Relaxed structures: InGaPAs

In InGaPAs, every Ga atom was replaced by B, Al or Sb. Each began in the structure of InGaPAs, and the atoms and the lattice relaxed within its symmetry.

InGaPAs (Pmm2), relaxed in PBE (SIESTA):
{"group": "Pmm2", "cell": {"a": 4.137, "b": 4.164, "c": 5.919}, "sites": [["As", "1d", 0.5, 0.5, 0.0201], ["Ga", "1c", 0.5, 0, 0.258], ["In", "1b", 0, 0.5, 0.7407], ["P", "1a", 0, 0, 0.4811]]}

InSbPAs (Pmm2), unstable to distortion according to a learned potential, relaxed in PBEsol (VASP):
{"group": "Pmm2", "cell": {"a": 3.981, "b": 5.551, "c": 4.045}, "sites": [["As", "1d", 0.5, 0.5, 0.0936], ["In", "1c", 0.5, 0, 0.151], ["P", "1a", 0, 0, 0.6149], ["Sb", "1b", 0, 0.5, 0.6405]]}

InSbPAs (Pmm2), unstable to distortion according to a learned potential, relaxed in PBE (SIESTA) (doubtful: it relaxed to a cell whose proportions differ from the given one's by over 8%):
{"group": "Pmm2", "cell": {"a": 4.145, "b": 5.528, "c": 4.409}, "sites": [["As", "1d", 0.5, 0.5, 0.0509], ["In", "1c", 0.5, 0, 0.2123], ["P", "1a", 0, 0, 0.5889], ["Sb", "1b", 0, 0.5, 0.6479]]}

InSbPAs (Pmm2), held on the lattice of InGaPAs, relaxed in PBEsol (VASP):
{"group": "Pmm2", "cell": {"a": 4.052, "b": 4.078, "c": 5.8}, "sites": [["As", "1d", 0.5, 0.5, 0.9895], ["In", "1b", 0, 0.5, 0.7347], ["P", "1a", 0, 0, 0.5099], ["Sb", "1c", 0.5, 0, 0.266]]}
